Relaxed structures: Sr2GaMnO5F

Shear strain was applied to Sr2GaMnO5F between [100] and [001]. The strain is the decrease of the right angle between them, in hundredths of a radian. Indices refer to the conventional cell of the ordered crystal (Pmmm). On the tetragonal axes of the simpler crystal in which O and F aren't told apart, [001] is of the type <001> and [100] is of the type <100>. Only the atoms relaxed in the strained cells.

Sr2GaMnO5F (Pmmm), spin-polarized, not the ground state, unstable to distortion according to a learned potential, relaxed in PBEsol:
{"group": "Pmmm", "cell": {"a": 3.796, "b": 3.89, "c": 7.668}, "sites": [["F", "1g", 0, 0.5, 0.5], ["Ga", "1c", 0, 0, 0.5], ["Mn", "1a", 0, 0, 0], ["O", "1b", 0.5, 0, 0], ["O", "1d", 0.5, 0, 0.5], ["O", "1e", 0, 0.5, 0], ["O", "2q", 0, 0, 0.2445], ["Sr", "2t", 0.5, 0.5, 0.2363]]}

Sr2GaMnO5F (Pmmm), +1.5% shear strain between [100] and [001], spin-polarized, not the ground state, relaxed in PBEsol:
{"group": "P2/m", "cell": {"a": 3.797, "b": 3.89, "c": 7.669, "beta": 90.86}, "sites": [["F", "1f", 0, 0.5, 0.5], ["Ga", "1c", 0, 0, 0.5], ["Mn", "1a", 0, 0, 0], ["O", "1b", 0, 0.5, 0], ["O", "1d", 0.5, 0, 0], ["O", "1g", 0.5, 0, 0.5], ["O", "2m", 0.0012, 0, 0.2445], ["Sr", "2n", 0.499, 0.5, 0.7638]]}

Sr2GaMnO5F (Pmmm), +3% shear strain between [100] and [001], spin-polarized, not the ground state, relaxed in PBEsol:
{"group": "P2/m", "cell": {"a": 3.797, "b": 3.89, "c": 7.669, "beta": 91.72}, "sites": [["F", "1f", 0, 0.5, 0.5], ["Ga", "1c", 0, 0, 0.5], ["Mn", "1a", 0, 0, 0], ["O", "1b", 0, 0.5, 0], ["O", "1d", 0.5, 0, 0], ["O", "1g", 0.5, 0, 0.5], ["O", "2m", 0.0024, 0, 0.2445], ["Sr", "2n", 0.4981, 0.5, 0.7638]]}

Sr2GaMnO5F (Pmmm), +4.5% shear strain between [100] and [001], spin-polarized, not the ground state, relaxed in PBEsol:
{"group": "P2/m", "cell": {"a": 3.797, "b": 3.89, "c": 7.67, "beta": 92.58}, "sites": [["F", "1f", 0, 0.5, 0.5], ["Ga", "1c", 0, 0, 0.5], ["Mn", "1a", 0, 0, 0], ["O", "1b", 0, 0.5, 0], ["O", "1d", 0.5, 0, 0], ["O", "1g", 0.5, 0, 0.5], ["O", "2m", 0.0036, 0, 0.2445], ["Sr", "2n", 0.4971, 0.5, 0.7638]]}
